Relaxed structures: PbCdSSe

A uniaxial stress strained PbCdSSe along [0001]. Positive strain is tensile. The atoms and the rest of the lattice relaxed, so that the only stress is the imposed one.

PbCdSSe (R3m), -2% uniaxial strain along [0001], relaxed in PBEsol (ABINIT):
{"group": "R3m", "cell": {"a": 4.101, "c": 19.534}, "sites": [["Cd", "3a", 0, 0, 0.9959], ["Pb", "3a", 0, 0, 0.5029], ["S", "3a", 0, 0, 0.2595], ["Se", "3a", 0, 0, 0.7417]]}

PbCdSSe (R3m), -1% uniaxial strain along [0001], relaxed in PBEsol (ABINIT):
{"group": "R3m", "cell": {"a": 4.086, "c": 19.734}, "sites": [["Cd", "3a", 0, 0, 0.9958], ["Pb", "3a", 0, 0, 0.5028], ["S", "3a", 0, 0, 0.2597], ["Se", "3a", 0, 0, 0.7418]]}

PbCdSSe (R3m), +1% uniaxial strain along [0001], relaxed in PBEsol (ABINIT):
{"group": "R3m", "cell": {"a": 4.058, "c": 20.132}, "sites": [["Cd", "3a", 0, 0, 0.0044], ["Pb", "3a", 0, 0, 0.4975], ["S", "3a", 0, 0, 0.7401], ["Se", "3a", 0, 0, 0.258]]}

PbCdSSe (R3m), +2% uniaxial strain along [0001], relaxed in PBEsol (ABINIT):
{"group": "R3m", "cell": {"a": 4.044, "c": 20.332}, "sites": [["Cd", "3a", 0, 0, 0.9954], ["Pb", "3a", 0, 0, 0.5023], ["S", "3a", 0, 0, 0.2601], ["Se", "3a", 0, 0, 0.7422]]}

PbCdSSe (R3m), +2% uniaxial strain along [0001], other dimensions held, relaxed in PBEsol (ABINIT):
{"group": "R3m", "cell": {"a": 4.072, "c": 20.332}, "sites": [["Cd", "3a", 0, 0, 0.0046], ["Pb", "3a", 0, 0, 0.4978], ["S", "3a", 0, 0, 0.7398], ["Se", "3a", 0, 0, 0.2578]]}
